Relaxed structures: In2GaSb3

In In2GaSb3, one Ga atom in 5 was replaced by Cd or Sn. All runs used one cell of 30 atoms, in which the atoms and the lattice relaxed.

In2GaSb3 (Cm), relaxed in r2SCAN (VASP):
{"group": "Cm", "cell": {"a": 7.855, "b": 13.61, "c": 4.528, "beta": 125.19}, "sites": [["Ga", "2a", 0.4991, 0, 0.9992], ["In", "4b", 0.4995, 0.3355, 0.9993], ["Sb", "2a", 0.2283, 0.5, 0.7287], ["Sb", "4b", 0.2618, 0.16, 0.7617]]}

In2GaSb3 (Cm), relaxed in PBEsol (VASP):
{"group": "Cm", "cell": {"a": 7.823, "b": 13.593, "c": 4.492, "beta": 125.04}, "sites": [["Ga", "2a", 0.0013, 0.5, 0.0012], ["In", "4b", 0.0016, 0.1646, 0.0015], ["Sb", "2a", 0.2706, 0, 0.2709], ["Sb", "4b", 0.2374, 0.3399, 0.2375]]}

Cd substituting for Ga in In2GaSb3 (Cm), 1 in 5, relaxed in r2SCAN (VASP):
30
Lattice="6.8243 -6.8354 3.2146 -6.8243 -6.8354 -3.2146 9.0868 0 -6.4029" pbc="T T T"
Sb 2.263 -6.835 -7.896
Ga 0.02 -6.835 -6.403
Ga 4.505 -6.835 -6.403
Ga 9.04 -6.835 -6.412
Sb -0.034 -9.043 -4.91
Sb 9.135 -9.013 -4.868
Sb 9.135 -4.658 -4.868
Sb -0.034 -4.628 -4.91
Sb 4.514 -8.994 -4.843
Sb 4.514 -4.677 -4.843
In -2.285 -9.075 -3.185
In 2.209 -9.088 -3.201
In 6.839 -9.068 -3.224
In 11.388 -9.117 -3.156
In -2.285 -4.595 -3.185
In 2.209 -4.583 -3.201
In 6.839 -4.603 -3.224
In 11.388 -4.554 -3.156
Sb 2.282 -11.49 -1.682
Sb 2.282 -2.181 -1.682
Sb -2.318 -6.835 -1.456
Sb 2.152 -6.835 -1.509
Sb 6.938 -6.835 -1.501
Sb 11.423 -6.835 -1.457
In 0.009 -11.396 0.005
Cd 4.535 -6.835 -0.036
Ga 9.151 -6.835 -0.014
In 0.009 -2.274 0.005
Sb 4.56 -9.097 1.586
Sb 4.56 -4.574 1.586

Cd substituting for Ga in In2GaSb3 (Cm), 1 in 5, relaxed in PBEsol (VASP):
30
Lattice="6.8108 -6.8197 3.203 -6.8108 -6.8197 -3.203 9.0543 0 -6.3491" pbc="T T T"
Sb 2.247 -6.82 -7.843
Ga 0.009 -6.82 -6.365
Ga 4.482 -6.82 -6.356
Ga 8.998 -6.82 -6.364
In 9.061 -11.371 -6.339
In 9.061 -2.268 -6.339
Sb -0.036 -9.022 -4.876
Sb -0.036 -4.618 -4.876
Sb 4.5 -8.976 -4.808
Sb 9.105 -8.988 -4.821
Sb 4.5 -4.663 -4.808
Sb 9.105 -4.651 -4.821
In -2.282 -9.056 -3.167
In 2.2 -9.075 -3.176
In 6.809 -9.052 -3.19
In -2.282 -4.583 -3.167
In 2.2 -4.564 -3.176
In 6.809 -4.588 -3.19
In 11.354 -9.091 -3.122
In 11.354 -4.548 -3.122
Sb 2.276 -11.46 -1.663
Sb 2.276 -2.179 -1.663
Sb -2.316 -6.82 -1.454
Sb 2.155 -6.82 -1.497
Sb 6.912 -6.82 -1.477
Sb 11.389 -6.82 -1.432
Cd 4.514 -6.82 -0.036
Ga 9.121 -6.82 0.002
Sb 4.559 -9.068 1.573
Sb 4.559 -4.572 1.573

Sn substituting for Ga in In2GaSb3 (Cm), 1 in 5, relaxed in r2SCAN (VASP):
30
Lattice="6.8851 -6.8497 3.2589 -6.8851 -6.8497 -3.2589 9.1406 0 -6.4336" pbc="T T T"
Sb 2.266 -6.85 -7.926
Ga -0.01 -6.85 -6.462
Ga 4.539 -6.85 -6.458
In 9.18 -11.448 -6.404
Ga 9.074 -6.85 -6.41
In 9.18 -2.251 -6.404
Sb -0.018 -9.042 -4.933
Sb 4.559 -9.03 -4.908
Sb 9.157 -9.041 -4.886
Sb -0.018 -4.657 -4.933
Sb 4.559 -4.669 -4.908
Sb 9.157 -4.658 -4.886
In -2.305 -9.063 -3.265
In 2.263 -9.135 -3.257
In -2.305 -4.636 -3.265
In 2.263 -4.564 -3.257
In 6.852 -9.138 -3.244
In 11.403 -9.101 -3.154
In 6.852 -4.562 -3.244
In 11.403 -4.598 -3.154
Sb 2.293 -11.506 -1.682
Sb 2.293 -2.193 -1.682
Sb -2.316 -6.85 -1.476
Sb 2.142 -6.85 -1.548
Sb 7.017 -6.85 -1.534
Sb 11.485 -6.85 -1.415
Sn 4.579 -6.85 0.003
Ga 9.22 -6.85 0.056
Sb 4.599 -9.162 1.653
Sb 4.599 -4.537 1.653

Sn substituting for Ga in In2GaSb3 (Cm), 1 in 5, relaxed in PBEsol (VASP):
30
Lattice="6.836 -6.8182 3.2216 -6.836 -6.8182 -3.2216 9.1053 0 -6.4233" pbc="T T T"
Sb 2.27 -6.818 -7.885
In 9.149 -11.401 -6.395
Ga 0.006 -6.818 -6.424
Ga 4.539 -6.818 -6.434
Ga 9.049 -6.818 -6.398
In 9.149 -2.235 -6.395
Sb -0.005 -9.001 -4.902
Sb 4.545 -8.991 -4.895
Sb 9.113 -9.006 -4.888
Sb -0.005 -4.635 -4.902
Sb 4.545 -4.645 -4.895
Sb 9.113 -4.631 -4.888
In 2.271 -9.094 -3.242
In 6.826 -9.1 -3.244
In 11.345 -9.058 -3.167
In -2.278 -9.022 -3.241
In -2.278 -4.615 -3.241
In 11.345 -4.579 -3.167
In 2.271 -4.543 -3.242
In 6.826 -4.536 -3.244
Sb 2.28 -11.452 -1.681
Sb 2.28 -2.184 -1.681
Sb 6.971 -6.818 -1.552
Sb -2.299 -6.818 -1.464
Sb 2.134 -6.818 -1.547
Sb 11.413 -6.818 -1.441
Sn 4.556 -6.818 -0.006
Ga 9.164 -6.818 0.029
Sb 4.558 -9.125 1.634
Sb 4.558 -4.511 1.634
